Relaxed structures: C4H12P10S8

Hydrostatic pressure was applied to C4H12P10S8. The atoms and the lattice relaxed at each pressure.

C4H12P10S8 (P-1), relaxed in r2SCAN+D3(BJ):
{"group": "P-1", "cell": {"a": 5.806, "b": 8.386, "c": 12.105, "alpha": 79.2, "beta": 87.1, "gamma": 74.22}, "sites": [["C", "2i", 0.2556, 0.4276, 0.9469], ["C", "2i", 0.4528, 0.0871, 0.0029], ["H", "2i", 0.0372, 0.1045, 0.6938], ["H", "2i", 0.044, 0.6171, 0.2929], ["H", "2i", 0.126, 0.3173, 0.5018], ["H", "2i", 0.1904, 0.8019, 0.1611], ["H", "2i", 0.3441, 0.7243, 0.3393], ["H", "2i", 0.3961, 0.2651, 0.4028], ["P", "2i", 0.0973, 0.609, 0.8556], ["P", "2i", 0.1366, 0.7591, 0.2748], ["P", "2i", 0.2692, 0.4248, 0.0935], ["P", "2i", 0.3217, 0.2424, 0.8913], ["P", "2i", 0.4998, 0.8337, 0.8734], ["S", "2i", 0.1361, 0.821, 0.9183], ["S", "2i", 0.1742, 0.6069, 0.6966], ["S", "2i", 0.3384, 0.3529, 0.4879], ["S", "2i", 0.4642, 0.0458, 0.2784]]}

C4H12P10S8 (P-1), at 1 GPa, relaxed in rVV10:
{"group": "P-1", "cell": {"a": 5.898, "b": 8.445, "c": 11.31, "alpha": 77.61, "beta": 86.91, "gamma": 73.76}, "sites": [["C", "2i", 0.258, 0.4319, 0.9406], ["C", "2i", 0.4543, 0.0872, 0.0019], ["H", "2i", 0.0516, 0.6149, 0.3097], ["H", "2i", 0.0568, 0.1033, 0.6846], ["H", "2i", 0.1804, 0.3026, 0.532], ["H", "2i", 0.1882, 0.8035, 0.1656], ["H", "2i", 0.3302, 0.734, 0.3646], ["H", "2i", 0.4114, 0.238, 0.4088], ["P", "2i", 0.0898, 0.6179, 0.8438], ["P", "2i", 0.1309, 0.7623, 0.289], ["P", "2i", 0.2742, 0.4254, 0.0992], ["P", "2i", 0.3238, 0.2485, 0.8795], ["P", "2i", 0.4933, 0.8376, 0.8655], ["S", "2i", 0.1283, 0.8269, 0.9156], ["S", "2i", 0.1572, 0.6283, 0.6696], ["S", "2i", 0.3706, 0.3514, 0.4833], ["S", "2i", 0.4763, 0.0302, 0.2991]]}

C4H12P10S8 (P-1), at 1 GPa, relaxed in r2SCAN+D3(BJ):
{"group": "P-1", "cell": {"a": 5.772, "b": 8.323, "c": 11.527, "alpha": 78.31, "beta": 86.94, "gamma": 74.18}, "sites": [["C", "2i", 0.2567, 0.4315, 0.944], ["C", "2i", 0.4525, 0.0876, 0.0027], ["H", "2i", 0.0358, 0.1058, 0.6849], ["H", "2i", 0.0471, 0.615, 0.3003], ["H", "2i", 0.1404, 0.3153, 0.5186], ["H", "2i", 0.187, 0.8052, 0.1606], ["H", "2i", 0.3493, 0.7215, 0.3487], ["H", "2i", 0.3928, 0.2509, 0.4065], ["P", "2i", 0.093, 0.6157, 0.8488], ["P", "2i", 0.1392, 0.7583, 0.281], ["P", "2i", 0.272, 0.425, 0.0984], ["P", "2i", 0.3206, 0.2466, 0.8852], ["P", "2i", 0.4961, 0.8361, 0.8677], ["S", "2i", 0.1303, 0.8265, 0.9165], ["S", "2i", 0.1706, 0.6216, 0.6814], ["S", "2i", 0.3485, 0.3538, 0.4872], ["S", "2i", 0.4686, 0.0367, 0.2915]]}

C4H12P10S8 (P-1), at 2 GPa, relaxed in rVV10:
{"group": "P-1", "cell": {"a": 5.884, "b": 8.392, "c": 10.914, "alpha": 76.99, "beta": 86.65, "gamma": 73.84}, "sites": [["C", "2i", 0.2585, 0.4349, 0.9378], ["C", "2i", 0.4541, 0.0878, 0.0015], ["H", "2i", 0.0505, 0.6191, 0.3145], ["H", "2i", 0.0536, 0.0993, 0.6766], ["H", "2i", 0.1766, 0.3109, 0.5344], ["H", "2i", 0.1815, 0.8107, 0.164], ["H", "2i", 0.3358, 0.733, 0.3698], ["H", "2i", 0.4118, 0.2354, 0.4115], ["P", "2i", 0.086, 0.6231, 0.839], ["P", "2i", 0.1318, 0.7665, 0.2932], ["P", "2i", 0.2758, 0.4261, 0.1025], ["P", "2i", 0.3239, 0.2515, 0.8742], ["P", "2i", 0.4911, 0.8382, 0.8619], ["S", "2i", 0.1252, 0.8294, 0.9162], ["S", "2i", 0.1537, 0.6431, 0.6579], ["S", "2i", 0.3687, 0.3571, 0.482], ["S", "2i", 0.4792, 0.0254, 0.3087]]}

C4H12P10S8 (P-1), at 2 GPa, relaxed in r2SCAN+D3(BJ):
{"group": "P-1", "cell": {"a": 5.77, "b": 8.288, "c": 11.018, "alpha": 77.46, "beta": 86.86, "gamma": 74.29}, "sites": [["C", "2i", 0.2564, 0.4339, 0.9405], ["C", "2i", 0.4522, 0.088, 0.0023], ["H", "2i", 0.0377, 0.1027, 0.6779], ["H", "2i", 0.0508, 0.6183, 0.3059], ["H", "2i", 0.1618, 0.3149, 0.5362], ["H", "2i", 0.188, 0.812, 0.1613], ["H", "2i", 0.3493, 0.7239, 0.362], ["H", "2i", 0.3934, 0.2391, 0.4124], ["P", "2i", 0.0892, 0.621, 0.8422], ["P", "2i", 0.1411, 0.7627, 0.2877], ["P", "2i", 0.2739, 0.4246, 0.1025], ["P", "2i", 0.3195, 0.2498, 0.8788], ["P", "2i", 0.4936, 0.8376, 0.8629], ["S", "2i", 0.1284, 0.8284, 0.916], ["S", "2i", 0.1631, 0.6375, 0.6661], ["S", "2i", 0.3573, 0.3577, 0.4843], ["S", "2i", 0.4732, 0.0292, 0.3036]]}
